Relaxed structures: MgO

The outermost plane of Mg on both faces of a (110) film of MgO was replaced by Ni or Zn. The film has 14 atoms in its cell. They relaxed, at the in-plane lattice that an earlier step gave it.

A (110) film of MgO, about 10 Å thick, relaxed in PBEsol:
14
Lattice="2.9799 0 0 0 4.2142 0 0 0 21.9393" pbc="T T F"
O 1.49 0 6.545
Mg 1.49 2.107 6.628
Mg 0 0 7.918
O 0 2.107 7.973
O 1.49 0 9.486
Mg 1.49 2.107 9.501
Mg 0 0 10.97
O 0 2.107 10.97
Mg 1.49 2.107 12.438
O 1.49 0 12.454
Mg 0 0 14.021
O 0 2.107 13.967
Mg 1.49 2.107 15.312
O 1.49 0 15.395

A (110) film of MgO, about 10 Å thick, with Ni for the outermost Mg, spin-polarized, relaxed in PBEsol:
14
Lattice="2.9799 0 0 0 4.2142 0 0 0 21.8498" pbc="T T F"
O 1.49 0 6.526
Ni 1.49 2.107 6.63
Mg 0 0 7.851
O 0 2.107 7.943
O 1.49 0 9.443
Mg 1.49 2.107 9.459
Mg 0 0 10.925
O 0 2.107 10.925
O 1.49 0 12.407
Mg 1.49 2.107 12.39
O 0 2.107 13.907
Mg 0 0 13.999
Ni 1.49 2.107 15.219
O 1.49 0 15.323

A (110) film of MgO, about 10 Å thick, with Zn for the outermost Mg, relaxed in PBEsol:
14
Lattice="2.9799 0 0 0 4.2142 0 0 0 21.8498" pbc="T T F"
O 1.49 0 6.514
Zn 1.49 2.107 6.539
Mg 0 0 7.869
O 0 2.107 7.952
O 1.49 0 9.44
Mg 1.49 2.107 9.456
Mg 0 0 10.925
O 0 2.107 10.925
O 1.49 0 12.409
Mg 1.49 2.107 12.394
O 0 2.107 13.898
Mg 0 0 13.98
O 1.49 0 15.335
Zn 1.49 2.107 15.311
